Computed properties of Na3La3S3Te2Se (Cm)

This crystal was built from KLaSSe (R3m) by replacing 66.7% of the Se by Te in an ordered pattern, then replacing K by Na.

The geometry is from r2SCAN (our DFT code, 500 eV cutoff) under symmetry constraints. Values from the hybrid HSE06 (VASP) and PBEsol (our DFT code) follow a separate relaxation.

Computing times, on virtual CPUs of a shared AMD EPYC server
Method | k-points | One run
r2SCAN (our DFT code) | 4×4×4 | 2.2 min on 1 CPU
PBEsol (our DFT code) | 4×4×4 | 75 s on 1 CPU
r2SCAN+SOC (our DFT code) | 4×4×4 | 2.7 min on 2 CPUs
HISS (our DFT code) | 2×2×2 | 87 s on 1 CPU
HSE06 (VASP) | 2×2×2 | not given
One run is the wall time to compute the 12-atom cell from scratch, at fixed geometry with those k-points, plus any analysis of its bands, orbitals and charges, which differs between methods. Semilocal runs correct the energies, forces and stresses of HISS (our DFT code) and HSE06 (VASP) for a coarse k-mesh, and a single run's time leaves them out.

Spin-orbit coupling is left out of the properties listed below, though the crystal holds Te. The formation energy's elemental references include the S8 molecule. The HSE06 k-mesh is coarse, which can put its gap about 0.05 eV off.

The crystal is monoclinic (Cm). Its primitive cell in extended XYZ format, in Å:
12
Lattice="-6.585 -3.7989 0.0026 -6.5875 3.8033 0.0053 2.2004 -1.2704 -6.9567" pbc="T T T"
S -4.422 2.532 -1.846
S -2.135 -1.301 -1.849
S -6.597 -1.237 -1.846
Na -6.595 3.615 -0.024
Na -2.365 -1.168 -6.946
Na -8.622 0.104 -0.024
Se -4.363 -0.015 -4.985
Te -8.806 -0.015 -5.235
Te -6.581 -3.769 -5.238
La -2.226 1.245 -3.237
La -6.545 1.245 -3.34
La -4.386 -2.495 -3.237

Band gap (eV): r2SCAN gives 2.25, HSE06 gives 2.59, PBEsol gives 1.81
Formation energy (eV/atom): r2SCAN gives −1.947, HSE06 gives −1.863, PBEsol gives −1.658
Volume per atom (Å³): r2SCAN gives 29.02, HSE06 gives 28.97, PBEsol gives 28.01
Mean static permittivity: r2SCAN gives 14.4, PBEsol gives 15.0

In r2SCAN the gap is indirect; the conduction edge is mainly La d.

At 0 K, r2SCAN finds no imaginary vibration at the zone centre.